Relaxed structures from a DFT study of interstitial Ru in Y2O3 (Ia-3)

They can include metastable forms and reference structures, such as a clean host or a free molecule. Learned potentials proposed many of the starting structures, and made any amorphous part.

A periodic cell (O48RuY32, charge +5, net moment 3 μB), relaxed in HSE06:
81
Lattice="0 0 -10.6087 0 10.6087 0 10.6087 0 0" pbc="T T T"
O 3.823 1.386 -9.58
O 6.781 3.958 -9.632
O 1.5 6.67 -9.546
O 4.184 9.104 -9.271
O 8.773 9.132 -9.299
O 9.549 1.484 -9.244
O 1.063 3.797 -9.231
O 3.943 4.297 -9.161
O 6.657 1.123 -9.117
O 6.631 7.14 -9.143
O 1.349 9.62 -9.148
O 9.146 6.616 -8.776
Y 5.247 2.671 -8.32
Y 0.304 7.957 -8.244
Y 2.99 0.053 -7.981
Y 8.245 0.289 -7.956
Y 7.686 5.004 -7.97
Ru 7.966 7.951 -7.963
Y 2.333 5.24 -7.945
Y 5.019 7.944 -7.683
Y 0.076 2.622 -7.607
O 6.786 9.285 -7.151
O 1.381 0.995 -6.766
O 9.274 4.169 -6.809
O 3.975 6.282 -6.779
O 9.301 8.761 -6.784
O 4.26 1.495 -6.696
O 6.383 3.809 -6.683
O 1.139 6.797 -6.655
O 7.16 6.769 -6.628
O 3.823 9.231 -6.381
O 9.151 1.334 -6.295
O 1.501 3.906 -6.347
Y 5.218 0.043 -5.259
Y 2.654 2.304 -5.309
Y 7.984 2.975 -5.253
Y 5.261 5.202 -5.262
Y 0.025 5.284 -5.296
Y 0.059 0.047 -5.215
Y 2.687 7.593 -5.244
Y 7.959 8.231 -5.017
O 6.769 1.365 -4.31
O 3.835 3.91 -4.272
O 1.51 9.218 -4.258
O 9.12 6.643 -4.18
O 6.297 9.135 -3.971
O 1.048 1.473 -3.923
O 9.582 3.806 -3.92
O 4.313 6.753 -3.94
O 3.925 1.033 -3.832
O 6.699 4.245 -3.81
O 1.401 6.335 -3.819
O 9.246 9.533 -3.821
Y 5.312 2.638 -3.001
Y 0.068 7.933 -2.988
Y 7.609 0.06 -2.684
Y 3.004 5.297 -2.667
Y 2.32 10.604 -2.651
Y 8.323 5.231 -2.634
Y 0.011 2.654 -2.317
Y 5.255 7.968 -2.33
O 9.233 1.047 -1.508
O 1.398 4.26 -1.486
O 6.686 6.367 -1.497
O 3.922 9.566 -1.499
O 6.35 1.486 -1.399
O 4.275 3.819 -1.395
O 1.011 9.147 -1.378
O 9.635 6.766 -1.347
O 3.813 6.683 -1.06
O 6.812 9.258 -1.138
O 1.489 1.382 -1.046
O 9.163 3.927 -1.008
Y 7.972 7.67 -0.301
Y 0.062 0.09 -0.056
Y 7.948 2.317 -0.065
Y 0.105 5.249 -0.059
Y 5.265 5.245 -0.103
Y 2.637 8.307 -0.073
Y 5.298 0.009 -0.023
Y 2.669 2.988 -0.009

A periodic cell (O48RuY32, charge +4, net moment 2 μB), relaxed in HSE06:
81
Lattice="0 0 -10.6087 0 10.6087 0 10.6087 0 0" pbc="T T T"
O 3.814 1.381 -9.58
O 6.768 3.923 -9.638
O 1.501 6.671 -9.546
O 4.201 9.106 -9.264
O 8.743 9.134 -9.31
O 9.553 1.475 -9.231
O 1.062 3.804 -9.23
O 3.939 4.289 -9.155
O 6.593 7.003 -9.169
O 6.659 1.101 -9.107
O 1.334 9.599 -9.138
O 9.155 6.567 -8.905
Y 5.253 2.661 -8.322
Y 0.223 7.941 -8.245
Y 2.987 0.034 -7.977
Y 7.68 5.037 -8.013
Ru 7.966 7.951 -7.963
Y 8.252 0.255 -7.914
Y 2.336 5.258 -7.95
Y 5.1 7.96 -7.681
Y 0.071 2.631 -7.605
O 6.777 9.334 -7.022
O 1.385 1.003 -6.771
O 9.273 4.191 -6.819
O 3.989 6.302 -6.789
O 9.339 8.898 -6.757
O 4.261 1.488 -6.697
O 6.379 3.817 -6.696
O 1.123 6.795 -6.663
O 7.189 6.767 -6.616
O 3.821 9.23 -6.38
O 9.164 1.369 -6.289
O 1.509 3.911 -6.347
Y 5.247 0.026 -5.283
Y 2.656 2.297 -5.309
Y 7.982 2.991 -5.268
Y 5.269 5.213 -5.274
Y 0.021 5.292 -5.302
Y 2.69 7.597 -5.266
Y 0.045 0.024 -5.244
Y 7.971 8.279 -5.055
O 6.78 1.37 -4.307
O 3.84 3.912 -4.277
O 1.512 9.215 -4.262
O 9.126 6.659 -4.199
O 6.305 9.14 -3.952
O 1.045 1.466 -3.927
O 9.583 3.812 -3.922
O 4.309 6.758 -3.944
O 3.934 1.027 -3.837
O 6.698 4.249 -3.82
O 1.406 6.335 -3.824
O 9.255 9.548 -3.801
Y 5.314 2.638 -3.003
Y 0.064 7.932 -2.991
Y 7.607 0.048 -2.671
Y 3.006 5.298 -2.661
Y 2.317 10.603 -2.657
Y 8.325 5.244 -2.647
Y 0.009 2.654 -2.315
Y 5.26 7.968 -2.327
O 9.234 1.043 -1.498
O 1.389 4.266 -1.48
O 6.677 6.353 -1.517
O 3.917 9.566 -1.493
O 6.349 1.48 -1.396
O 4.278 3.825 -1.391
O 9.626 6.761 -1.366
O 1.014 9.143 -1.374
O 3.811 6.685 -1.056
O 6.806 9.242 -1.119
O 1.483 1.38 -1.041
O 9.151 3.922 -1.011
Y 7.961 7.622 -0.263
Y 7.949 2.301 -0.05
Y 5.279 5.268 -0.074
Y 2.633 8.304 -0.051
Y 5.302 0.001 -0.016
Y 0.054 0.079 -0.044
Y 2.667 2.996 -0.009
Y 0.076 5.267 -0.035

A periodic cell (O48RuY32, charge +3, net moment 1 μB), relaxed in HSE06:
81
Lattice="0 0 -10.6087 0 10.6087 0 10.6087 0 0" pbc="T T T"
O 3.813 1.389 -9.569
O 6.771 3.941 -9.603
O 1.496 6.679 -9.549
O 8.929 9.16 -9.362
O 9.549 1.496 -9.233
O 1.048 3.815 -9.221
O 6.55 6.983 -9.161
O 4.213 9.109 -9.248
O 6.665 1.09 -9.11
O 3.931 4.291 -9.137
O 1.362 9.602 -9.142
O 9.161 6.55 -8.928
Y 5.265 2.663 -8.312
Y 0.191 7.967 -8.27
Y 2.987 0.032 -7.97
Y 7.641 5.112 -7.968
Ru 7.956 7.955 -7.956
Y 8.271 0.19 -7.944
Y 2.317 5.27 -7.941
Y 0.039 2.639 -7.6
Y 5.112 7.943 -7.642
O 6.751 9.361 -6.984
O 1.372 1.011 -6.775
O 9.247 4.212 -6.802
O 3.941 6.309 -6.77
O 9.362 8.928 -6.751
O 4.255 1.487 -6.691
O 6.363 3.806 -6.679
O 1.091 6.802 -6.664
O 6.983 6.751 -6.55
O 3.808 9.232 -6.363
O 9.141 1.362 -6.309
O 1.49 3.913 -6.343
Y 0.02 0.016 -5.257
Y 5.257 0.019 -5.287
Y 2.648 2.301 -5.303
Y 7.971 2.986 -5.27
Y 0.006 5.297 -5.298
Y 5.287 5.256 -5.283
Y 2.664 7.601 -5.264
Y 7.944 8.27 -5.113
O 6.775 1.371 -4.292
O 3.836 3.924 -4.273
O 1.487 9.22 -4.255
O 9.11 6.664 -4.213
O 1.03 1.466 -3.924
O 9.57 3.813 -3.913
O 4.292 6.774 -3.932
O 6.31 9.141 -3.941
O 3.925 1.029 -3.836
O 6.691 4.255 -3.816
O 1.39 6.342 -3.814
O 9.233 9.548 -3.807
Y 5.304 2.647 -3.001
Y 0.033 7.94 -2.986
Y 7.601 0.038 -2.664
Y 3.001 5.303 -2.655
Y 2.302 -0.001 -2.648
Y 8.311 5.264 -2.639
Y 0 2.655 -2.302
Y 5.271 7.97 -2.317
O 9.221 1.047 -1.487
O 1.379 4.273 -1.468
O 6.679 6.363 -1.496
O 3.914 9.569 -1.489
O 6.343 1.489 -1.39
O 4.274 3.835 -1.379
O 9.602 6.769 -1.362
O 1.011 9.136 -1.372
O 6.802 9.247 -1.09
O 1.468 1.379 -1.03
O 9.137 3.931 -1.011
O 3.816 6.691 -1.047
Y 7.968 7.641 -0.19
Y 0.016 0.046 -0.02
Y 5.297 0.006 -0.005
Y 7.941 2.316 -0.033
Y 2.656 3.001 0
Y 0.047 5.283 -0.016
Y 5.283 5.286 -0.047
Y 2.64 8.31 -0.039

A periodic cell (O48RuY32, charge +2), relaxed in HSE06:
81
Lattice="0 0 -10.6087 0 10.6087 0 10.6087 0 0" pbc="T T T"
Y 0.021 5.297 -10.607
O 3.81 1.39 -9.568
O 6.774 3.932 -9.59
O 1.499 6.68 -9.551
O 9.011 9.176 -9.404
O 4.224 9.115 -9.25
O 9.552 1.498 -9.231
O 1.047 3.819 -9.22
O 6.509 6.9 -9.176
O 6.661 1.078 -9.116
O 3.931 4.288 -9.13
O 1.37 9.588 -9.137
O 9.177 6.508 -9.01
Y 5.273 2.66 -8.31
Y 0.146 7.959 -8.268
Y 2.987 0.022 -7.971
Y 8.269 0.146 -7.953
Y 7.644 5.155 -7.96
Ru 7.956 7.956 -7.957
Y 2.316 5.28 -7.941
Y 0.031 2.642 -7.602
Y 5.158 7.953 -7.643
O 6.736 9.404 -6.901
O 1.372 1.014 -6.782
O 9.251 4.224 -6.796
O 3.934 6.323 -6.776
O 4.256 1.483 -6.692
O 6.36 3.804 -6.68
O 1.079 6.795 -6.662
O 9.404 9.011 -6.735
O 6.902 6.735 -6.509
O 3.804 9.23 -6.361
O 9.139 1.369 -6.322
O 1.494 3.912 -6.344
Y 5.282 0.004 -5.305
Y 2.648 2.296 -5.303
Y 7.971 2.987 -5.283
Y 0.007 5.295 -5.295
Y 5.305 5.282 -5.299
Y 2.66 7.6 -5.273
Y 0.006 10.605 -5.28
Y 7.953 8.269 -5.157
O 6.783 1.373 -4.288
O 3.838 3.924 -4.277
O 1.486 9.218 -4.256
O 9.116 6.661 -4.225
O 1.026 1.466 -3.924
O 9.568 3.808 -3.913
O 4.289 6.783 -3.93
O 6.323 9.137 -3.933
O 3.925 1.025 -3.837
O 6.692 4.256 -3.819
O 1.391 6.343 -3.809
O 9.23 9.551 -3.804
Y 5.303 2.647 -3.006
Y 0.021 7.941 -2.99
Y 7.601 0.029 -2.66
Y 3.006 5.303 -2.656
Y 2.297 -0.001 -2.649
Y 8.311 5.273 -2.643
Y 0 2.655 -2.296
Y 5.282 7.971 -2.315
O 9.22 1.046 -1.484
O 1.379 4.277 -1.466
O 6.681 6.36 -1.499
O 3.912 9.567 -1.494
O 6.344 1.494 -1.39
O 4.276 3.837 -1.378
O 9.589 6.774 -1.37
O 1.014 9.127 -1.373
O 6.797 9.249 -1.078
O 1.467 1.378 -1.027
O 9.128 3.93 -1.015
O 3.819 6.692 -1.047
Y 7.96 7.641 -0.146
Y -0.001 0.022 -0.005
Y 5.296 0.006 -0.008
Y 7.942 2.314 -0.021
Y 2.654 3.005 0.001
Y 5.299 5.305 -0.023
Y 2.643 8.311 -0.031

A periodic cell (O48RuY32, charge +1, net moment 1 μB), relaxed in HSE06:
81
Lattice="0 0 -10.6087 0 10.6087 0 10.6087 0 0" pbc="T T T"
Y 10.607 5.321 -10.59
Y 10.6 10.606 -10.604
O 3.81 1.382 -9.571
O 6.763 3.884 -9.599
O 1.494 6.689 -9.542
O 9.044 9.184 -9.422
O 6.294 6.726 -9.279
O 9.569 1.5 -9.228
O 1.032 3.831 -9.221
O 4.224 9.12 -9.249
O 6.678 1.054 -9.111
O 3.91 4.254 -9.134
O 9.15 6.47 -9.05
O 1.379 9.584 -9.128
Y 5.277 2.641 -8.314
Y 0.106 7.978 -8.248
Y 2.991 0.02 -7.966
Y 7.596 5.176 -7.984
Ru 7.956 7.956 -7.957
Y 8.316 0.126 -7.928
Y 2.312 5.282 -7.945
Y 5.198 7.933 -7.664
Y 0.026 2.661 -7.597
O 6.762 9.442 -6.861
O 1.393 1.048 -6.777
O 9.234 4.248 -6.801
O 3.925 6.327 -6.784
O 4.272 1.471 -6.691
O 6.344 3.801 -6.684
O 1.079 6.791 -6.663
O 9.617 9.185 -6.633
O 6.869 6.728 -6.491
O 3.81 9.222 -6.37
O 9.149 1.417 -6.313
O 1.494 3.92 -6.34
Y 0.018 0.026 -5.267
Y 2.669 2.306 -5.303
Y 7.964 3.002 -5.289
Y 0.003 5.303 -5.304
Y 5.314 5.306 -5.309
Y 2.66 7.609 -5.279
Y 5.304 10.59 -5.321
Y 8.011 8.307 -5.202
O 6.795 1.367 -4.285
O 3.848 3.931 -4.29
O 9.127 6.675 -4.235
O 1.508 9.235 -4.234
O 1.075 1.512 -3.897
O 9.567 3.815 -3.913
O 4.274 6.784 -3.936
O 6.349 9.122 -3.934
O 3.945 1.016 -3.84
O 6.69 4.259 -3.821
O 1.383 6.348 -3.813
O 9.246 9.564 -3.771
Y 5.301 2.64 -3.013
Y 0.023 7.951 -2.977
Y 7.603 0.013 -2.654
Y 2.989 5.29 -2.666
Y 2.313 0.012 -2.637
Y 8.309 5.29 -2.65
Y 0.002 2.66 -2.29
Y 5.28 7.96 -2.328
O 9.222 1.042 -1.482
O 1.358 4.286 -1.462
O 6.665 6.348 -1.532
O 3.921 9.563 -1.491
O 6.346 1.487 -1.389
O 4.228 3.79 -1.406
O 9.564 6.789 -1.369
O 1.029 9.126 -1.367
O 3.796 6.676 -1.07
O 6.786 9.235 -1.068
O 1.457 1.372 -1.013
O 9.117 3.936 -1.019
Y 7.903 7.604 -0.101
Y 7.949 2.3 -0.014
Y 2.634 2.996 0.001
Y 5.285 5.275 -0.036
Y 2.643 8.302 -0.025
Y 5.301 10.607 0.001

A periodic cell (O48RuY32, net moment 2 μB), relaxed in HSE06:
81
Lattice="0 0 -10.6087 0 10.6087 0 10.6087 0 0" pbc="T T T"
Y 0.007 0.002 -10.606
Y 5.317 10.592 -10.594
O 3.818 1.377 -9.565
O 6.782 3.899 -9.58
O 1.511 6.677 -9.567
O 9.167 9.23 -9.583
O 9.567 1.512 -9.234
O 1.049 3.811 -9.231
O 9.231 6.329 -9.166
O 6.334 6.746 -9.228
O 4.241 9.121 -9.228
O 6.682 1.06 -9.123
O 3.925 4.251 -9.123
O 1.405 9.579 -9.129
Y 5.295 2.644 -8.305
Y 0.076 7.951 -8.304
Y 2.991 0.014 -7.955
Y 8.304 0.076 -7.961
Y 7.609 5.227 -7.951
Y 2.314 5.288 -7.957
Ru 7.957 7.955 -7.955
Y 0.009 2.657 -7.605
Y 5.227 7.961 -7.608
O 1.379 1.05 -6.79
O 9.23 4.242 -6.788
O 3.899 6.332 -6.783
O 4.254 1.491 -6.68
O 6.346 3.791 -6.677
O 1.062 6.789 -6.684
O 9.579 9.166 -6.683
O 6.682 9.581 -6.746
O 9.13 1.402 -6.332
O 1.486 3.925 -6.347
O 6.745 6.681 -6.329
O 3.792 9.233 -6.345
Y 10.607 0.005 -5.3
Y 2.65 2.309 -5.3
Y 7.956 2.99 -5.29
Y 5.296 5.301 -5.306
Y 10.595 5.318 -5.318
Y 2.645 7.604 -5.294
Y 5.302 10.605 -5.296
Y 7.96 8.303 -5.228
O 6.79 1.379 -4.254
O 3.812 3.921 -4.254
O 1.493 9.23 -4.255
O 9.122 6.682 -4.241
O 1.047 1.492 -3.922
O 9.566 3.818 -3.927
O 4.253 6.79 -3.923
O 6.333 9.127 -3.899
O 3.922 1.048 -3.811
O 6.681 4.255 -3.812
O 1.378 6.346 -3.818
O 9.233 9.566 -3.792
Y 5.303 2.65 -2.994
Y 0.015 7.956 -2.993
Y 2.309 0.003 -2.652
Y 2.993 5.299 -2.652
Y 8.308 5.293 -2.656
Y 7.605 0.01 -2.646
Y 0.001 2.652 -2.309
Y 5.288 7.955 -2.31
O 9.231 1.047 -1.491
O 1.381 4.254 -1.492
O 6.678 6.346 -1.512
O 3.925 9.566 -1.486
O 6.346 1.484 -1.376
O 4.256 3.811 -1.38
O 9.58 6.784 -1.405
O 1.05 9.121 -1.379
O 6.79 9.229 -1.062
O 1.492 1.381 -1.049
O 9.121 3.923 -1.049
O 3.811 6.68 -1.049
Y 7.953 7.608 -0.076
Y 7.957 2.311 -0.013
Y 2.651 2.993 -0.003
Y 0.002 5.305 -0.008
Y 5.306 5.298 -0.002
Y 2.658 8.306 -0.01

A periodic cell (O48RuY32, charge -1, net moment 1 μB), relaxed in HSE06:
81
Lattice="0 0 -10.6087 0 10.6087 0 10.6087 0 0" pbc="T T T"
Y 2.623 2.962 -10.578
O 3.888 1.394 -9.612
O 6.767 3.934 -9.569
O 1.491 6.623 -9.585
O 9.064 9.22 -9.59
O 9.44 1.608 -9.27
O 1.301 9.346 -9.339
O 1.036 3.844 -9.232
O 6.331 6.788 -9.232
O 4.261 9.089 -9.248
O 6.659 1.03 -9.126
O 3.917 4.251 -9.113
O 9.194 6.305 -9.14
Y 5.315 2.656 -8.316
Y 10.576 7.883 -8.271
Ru 0.689 0.001 -7.958
Y 3.196 0 -7.957
Y 8.312 0 -7.957
Y 2.305 5.304 -7.957
Y 7.581 5.306 -7.957
Y 10.575 2.726 -7.644
Y 5.315 7.954 -7.599
O 9.194 4.304 -6.775
O 3.917 6.358 -6.802
O 6.659 9.579 -6.789
O 4.26 1.52 -6.667
O 6.331 3.821 -6.683
O 1.036 6.766 -6.682
O 1.3 1.264 -6.576
O 9.44 9.002 -6.645
O 9.063 1.389 -6.326
O 1.491 3.986 -6.329
O 6.767 6.676 -6.346
O 3.888 9.215 -6.302
Y 5.316 0.015 -5.285
Y 2.627 2.345 -5.256
Y 7.946 3.008 -5.304
Y 5.279 5.311 -5.304
Y 10.598 5.315 -5.298
Y 2.623 7.647 -5.336
Y 7.917 8.283 -5.285
Y 10.579 10.578 -5.258
O 6.788 1.398 -4.242
O 3.811 3.948 -4.238
O 9.092 6.672 -4.247
O 1.478 9.225 -4.243
O 1.035 1.487 -3.866
O 9.553 3.816 -3.925
O 4.239 6.804 -3.937
O 6.316 9.136 -3.911
O 3.919 1.065 -3.803
O 6.665 4.271 -3.811
O 1.368 6.354 -3.813
O 9.194 9.537 -3.779
Y 5.291 2.66 -2.99
Y 10.594 7.951 -2.998
Y 2.295 0 -2.654
Y 7.591 0.001 -2.653
Y 2.98 5.304 -2.653
Y 8.288 5.304 -2.653
Y 10.593 2.658 -2.308
Y 5.29 7.949 -2.317
O 9.194 1.072 -1.526
O 1.368 4.255 -1.494
O 6.665 6.339 -1.495
O 3.919 9.544 -1.502
O 6.315 1.473 -1.395
O 4.239 3.804 -1.369
O 9.552 6.793 -1.381
O 1.035 9.123 -1.44
O 1.478 1.384 -1.063
O 9.092 3.937 -1.059
O 3.811 6.661 -1.068
O 6.788 9.211 -1.064
Y 2.627 8.264 -0.051
Y 10.58 0.032 -0.049
Y 7.917 2.327 -0.021
Y 5.278 5.297 -0.003
Y 10.599 5.295 -0.009
Y 7.946 7.601 -0.002
Y 5.317 10.595 -0.021

A periodic cell (O48RuY32, charge -2), relaxed in HSE06:
81
Lattice="0 0 -10.6087 0 10.6087 0 10.6087 0 0" pbc="T T T"
Y 2.61 2.942 -10.558
Y 10.598 5.293 -10.605
O 3.924 1.401 -9.634
O 6.767 3.933 -9.568
O 1.503 6.603 -9.599
O 9.002 9.204 -9.636
O 1.259 9.295 -9.415
O 9.44 1.613 -9.274
O 4.263 9.069 -9.26
O 1.028 3.839 -9.221
O 6.323 6.777 -9.232
O 6.678 1.027 -9.122
O 3.917 4.245 -9.106
O 9.188 6.305 -9.144
Y 5.325 2.647 -8.316
Y 10.58 7.937 -8.287
Ru 0.829 0 -7.957
Y 3.237 0.001 -7.956
Y 8.397 0 -7.958
Y 2.295 5.304 -7.957
Y 7.585 5.306 -7.957
Y 10.581 2.671 -7.628
Y 5.325 7.963 -7.599
O 9.188 4.304 -6.771
O 3.917 6.364 -6.809
O 6.679 9.583 -6.792
O 4.264 1.541 -6.654
O 6.323 3.832 -6.683
O 1.029 6.77 -6.694
O 9.442 8.998 -6.641
O 1.26 1.312 -6.5
O 9.002 1.405 -6.279
O 1.503 4.006 -6.316
O 6.766 6.677 -6.346
O 3.925 9.207 -6.28
Y 2.61 7.667 -5.356
Y 5.332 0.027 -5.293
Y 7.94 3.025 -5.296
Y 5.269 5.319 -5.305
Y 10.597 5.317 -5.311
Y 7.917 8.291 -5.288
Y 10.575 10.604 -5.305
Y 2.615 2.353 -5.237
O 9.085 6.671 -4.255
O 1.473 9.232 -4.255
O 6.78 1.41 -4.222
O 3.814 3.958 -4.225
O 9.555 3.822 -3.916
O 4.23 6.81 -3.944
O 6.311 9.14 -3.917
O 3.922 1.067 -3.799
O 1.042 1.496 -3.832
O 6.655 4.283 -3.802
O 1.364 6.357 -3.819
O 9.182 9.534 -3.783
Y 5.286 2.66 -2.982
Y 10.59 7.963 -3.013
Y 2.283 0 -2.654
Y 7.595 0.001 -2.653
Y 2.969 5.305 -2.653
Y 8.294 5.304 -2.654
Y 10.589 2.647 -2.293
Y 5.285 7.95 -2.325
O 9.183 1.075 -1.522
O 1.364 4.252 -1.487
O 6.655 6.327 -1.504
O 1.042 9.114 -1.474
O 3.922 9.543 -1.506
O 6.31 1.469 -1.39
O 4.229 3.799 -1.363
O 9.554 6.787 -1.391
O 1.473 1.377 -1.051
O 9.085 3.939 -1.051
O 3.814 6.652 -1.081
O 6.78 9.199 -1.084
Y 2.615 8.255 -0.07
Y 10.575 0.006 0
Y 7.915 2.318 -0.019
Y 5.268 5.29 -0.002
Y 7.939 7.585 -0.01
Y 5.332 10.582 -0.012

A periodic cell (O48RuY32, charge +6, net moment 2 μB), relaxed in HSE06:
81
Lattice="0 0 -10.6087 0 10.6087 0 10.6087 0 0" pbc="T T T"
Y 7.91 7.565 -10.589
O 6.781 3.936 -9.551
O 3.299 1.363 -9.51
O 1.481 6.704 -9.523
O 9.079 9.145 -9.496
Ru 1.298 1.292 -9.361
O 9.943 1.333 -9.285
O 1.342 9.994 -9.313
O 1.175 3.184 -9.233
O 3.916 4.259 -9.18
O 6.357 6.807 -9.211
O 4.245 9.137 -9.207
O 6.705 1.088 -9.127
O 9.256 6.274 -9.108
Y 5.343 2.714 -8.24
Y 10.53 7.838 -8.232
Y 2.384 5.349 -7.894
Y 7.573 5.325 -7.936
Y 8.29 10.555 -7.903
Y 3.211 10.447 -7.787
Y 5.359 7.918 -7.575
O 1.382 1.155 -7.431
Y 10.396 2.829 -7.437
O 3.931 6.324 -6.795
O 6.713 9.567 -6.791
O 4.247 1.442 -6.701
O 6.316 3.813 -6.68
O 9.145 4.37 -6.699
O 1.063 6.772 -6.675
O 9.586 9.126 -6.65
O 9.149 1.406 -6.358
O 1.427 3.892 -6.4
O 6.795 6.695 -6.335
O 3.903 9.157 -6.246
Y 2.719 2.379 -5.273
Y 7.908 3.037 -5.253
Y 5.331 5.335 -5.279
Y 10.603 5.342 -5.251
Y 2.673 7.582 -5.286
Y 7.945 8.276 -5.279
Y 5.361 10.604 -5.268
Y 10.511 10.572 -5.201
O 6.801 1.397 -4.262
O 3.805 3.934 -4.294
O 1.5 9.249 -4.317
O 9.134 6.698 -4.234
O 1.088 1.484 -3.912
O 9.564 3.822 -3.901
O 4.27 6.798 -3.915
O 6.376 9.129 -3.915
O 3.931 1.065 -3.834
O 6.694 4.277 -3.818
O 1.393 6.346 -3.8
O 9.251 9.594 -3.759
Y 5.329 2.673 -3.04
Y 0.018 7.916 -3.047
Y 2.376 10.534 -2.769
Y 7.554 0.022 -2.698
Y 8.271 5.336 -2.665
Y 3.038 5.362 -2.697
Y 10.544 2.711 -2.338
Y 5.332 7.955 -2.336
O 9.156 1.109 -1.539
O 4.398 3.929 -1.472
O 6.7 6.388 -1.486
O 3.955 9.581 -1.489
O 6.284 1.511 -1.359
O 1.419 4.206 -1.433
O 9.598 6.854 -1.356
O 1.091 9.111 -1.439
O 9.13 3.965 -1.035
O 3.816 6.715 -1.047
O 6.851 9.264 -1.011
O 1.325 1.316 -0.63
Y 10.2 10.244 -0.357
Y 2.911 3.181 -0.181
Y 7.855 2.375 -0.071
Y 10.573 5.41 -0.102
Y 2.712 8.288 -0.058
Y 5.356 5.378 -0.006
Y 5.388 10.531 -0.033

A periodic cell (O48RuY32, charge +6, net moment 2 μB), relaxed in HSE06:
81
Lattice="0 0 -10.6087 0 10.6087 0 10.6087 0 0" pbc="T T T"
O 3.814 1.391 -9.575
O 6.781 3.965 -9.631
O 1.498 6.672 -9.54
O 4.181 9.111 -9.281
O 8.777 9.137 -9.295
O 9.541 1.484 -9.244
O 1.071 3.799 -9.23
O 3.946 4.295 -9.16
O 6.649 1.125 -9.123
O 6.633 7.14 -9.148
O 1.342 9.618 -9.149
O 9.151 6.619 -8.782
Y 5.256 2.676 -8.313
Y 0.302 7.957 -8.229
Y 2.981 0.046 -7.982
Y 8.23 0.287 -7.957
Y 7.701 5.005 -7.97
Ru 7.966 7.95 -7.963
Y 2.342 5.247 -7.944
Y 5.021 7.944 -7.698
Y 0.067 2.616 -7.614
O 6.782 9.281 -7.144
O 1.377 0.997 -6.766
O 9.283 4.167 -6.803
O 3.982 6.283 -6.778
O 9.3 8.76 -6.778
O 4.253 1.493 -6.697
O 6.391 3.808 -6.683
O 1.142 6.79 -6.646
O 7.156 6.763 -6.631
O 1.509 3.901 -6.351
O 3.825 9.229 -6.387
O 9.151 1.327 -6.296
Y 5.226 0.038 -5.27
Y 2.647 2.299 -5.315
Y 7.987 2.965 -5.259
Y 5.275 5.203 -5.271
Y 0.024 5.279 -5.297
Y 2.694 7.6 -5.258
Y 0.049 0.033 -5.228
Y 7.958 8.217 -5.019
O 6.767 1.362 -4.306
O 3.835 3.906 -4.275
O 9.127 6.635 -4.178
O 1.51 9.212 -4.25
O 6.294 9.132 -3.978
O 1.044 1.466 -3.923
O 9.581 3.799 -3.917
O 4.311 6.75 -3.943
O 3.921 1.031 -3.827
O 6.7 4.24 -3.811
O 1.408 6.337 -3.807
O 9.245 9.526 -3.824
Y 5.321 2.635 -3.002
Y 0.056 7.931 -2.982
Y 7.615 0.054 -2.687
Y 3.014 5.296 -2.67
Y 8.317 5.239 -2.631
Y 2.31 10.605 -2.648
Y 0.002 2.658 -2.316
Y 5.267 7.97 -2.336
O 9.232 1.052 -1.507
O 1.402 4.261 -1.491
O 6.687 6.375 -1.494
O 3.915 9.564 -1.511
O 6.351 1.493 -1.401
O 4.279 3.826 -1.395
O 1.012 9.151 -1.375
O 9.638 6.769 -1.34
O 3.813 6.689 -1.068
O 6.805 9.266 -1.139
O 1.488 1.387 -1.043
O 9.165 3.931 -1.012
Y 7.973 7.684 -0.299
Y 7.945 2.327 -0.059
Y 5.274 5.259 -0.09
Y 2.629 8.301 -0.06
Y 5.299 0.014 -0.021
Y 0.048 0.088 -0.046
Y 2.676 2.993 -0.003
Y 0.097 5.254 -0.048

A periodic cell (O48RuY32), relaxed in HSE06:
81
Lattice="0 0 -10.6087 0 10.6087 0 10.6087 0 0" pbc="T T T"
Y 2.672 3.03 -10.602
Y 5.345 5.338 -10.575
Y 10.575 5.312 -10.59
Y 5.316 10.594 -10.599
O 9.303 9.343 -9.852
O 3.82 1.39 -9.566
O 1.492 6.687 -9.587
O 6.812 3.942 -9.535
O 9.589 1.548 -9.268
O 1.036 3.819 -9.22
O 4.269 9.101 -9.211
O 1.451 9.615 -9.156
O 6.688 1.067 -9.137
O 3.94 4.285 -9.101
O 9.178 6.492 -9.059
O 6.456 6.843 -9.114
Y 0.09 8.009 -8.366
Y 5.309 2.655 -8.309
Y 8.337 0.036 -8.096
Y 3.022 0.004 -7.957
Y 2.282 5.297 -7.956
Ru 7.957 7.955 -7.956
Y 7.576 5.269 -7.814
Y 10.604 2.647 -7.602
Y 5.214 7.902 -7.546
O 6.735 9.419 -6.855
O 1.364 1.016 -6.811
O 9.224 4.236 -6.775
O 3.853 6.295 -6.756
O 9.458 9.068 -6.799
O 4.267 1.483 -6.691
O 1.035 6.809 -6.702
O 6.324 3.755 -6.643
O 9.101 1.36 -6.377
O 1.484 3.912 -6.345
O 3.812 9.224 -6.325
O 6.607 6.567 -6.054
Y 2.63 2.271 -5.309
Y 7.945 2.964 -5.278
Y 10.597 5.316 -5.313
Y 2.626 7.591 -5.287
Y 5.338 10.598 -5.323
Y 10.567 10.573 -5.336
Y 5.205 5.217 -5.249
Y 7.905 8.195 -5.237
O 6.794 1.355 -4.253
O 1.46 9.216 -4.295
O 3.724 3.857 -4.163
O 9.136 6.658 -4.223
O 1.005 1.454 -3.971
O 3.94 0.994 -3.863
O 9.555 3.817 -3.931
O 4.206 6.771 -3.884
O 6.323 9.129 -3.923
O 6.651 4.195 -3.761
O 1.368 6.34 -3.81
O 9.22 9.538 -3.829
Y 5.278 2.617 -2.964
Y 0.004 7.956 -2.987
Y 7.631 0.004 -2.655
Y 2.317 10.599 -2.699
Y 2.985 5.312 -2.605
Y 8.282 5.298 -2.649
Y 0.025 2.684 -2.339
Y 5.3 7.955 -2.316
O 9.261 1.106 -1.542
O 6.692 6.372 -1.475
O 3.934 9.571 -1.494
O 6.357 1.485 -1.371
O 1.364 4.307 -1.44
O 9.589 6.782 -1.381
O 1.096 9.139 -1.418
O 4.298 3.848 -1.331
O 1.579 1.444 -1.139
O 9.117 3.947 -1.051
O 6.777 9.254 -1.082
O 3.843 6.695 -1.009
Y 0.096 0.084 -0.053
Y 8.006 7.716 -0.07
Y 7.969 2.337 -0.024
Y 2.678 8.32 -0.017
